Tetragonal Cu2Hg2N from first principles

This crystal was modelled from Mn2Cd2N (P4/mmm; itself made from Mn4N by substitution) by replacing Mn by Cu, then replacing Cd by Hg.

The geometry is from PBE (Quantum ESPRESSO, 45 Ry cutoff) under symmetry constraints. Values from the machine-learned potential PET-OMat-S and PBEsol (VASP) follow a separate relaxation.

Computing times, on virtual CPUs of a shared server
Method | k-points | One run
PBE (Quantum ESPRESSO) | 10×10×8 | 58 s on 6 CPUs
PBEsol (VASP) | 10×10×8 | not given
LAK (VASP) | 10×10×8 | not given
PET-OMat-S | n/a | under 1 s on 1 CPU
One run is the wall time to compute the 5-atom cell from scratch, at fixed geometry with those k-points, plus any analysis of its bands, orbitals and charges, which differs between methods.

A machine-learned potential finds that this structure, once disturbed, distorts and gains at least 126 meV per atom. The density of states is a broadened average over interpolated bands, and can be 20% or more from the value at the Fermi level itself.

Formation energy (eV/atom): PBE gives 0.428, PET-OMat-S gives 0.413, PBEsol gives 0.373
Volume per atom (Å³): PBE gives 17.79, PET-OMat-S gives 17.59, PBEsol gives 16.10
Density of states at E_F (states/eV per atom): PBE gives 0.36, PBEsol gives 0.31

It has no band gap in PBE, and the states at the Fermi level are mainly N p and Cu d.

At 0 K, PET-OMat-S finds it unstable, with imaginary vibration at the zone centre (down to 58i cm⁻¹). In PBE it is unstable against its elements.

Tetragonal, P4/mmm (No. 123), with a = 3.875 Å, c = 5.924 Å
N 1d (1/2, 1/2, 1/2)
Cu 2e (0, 1/2, 1/2)
Hg 1a (0, 0, 0), 1c (1/2, 1/2, 0)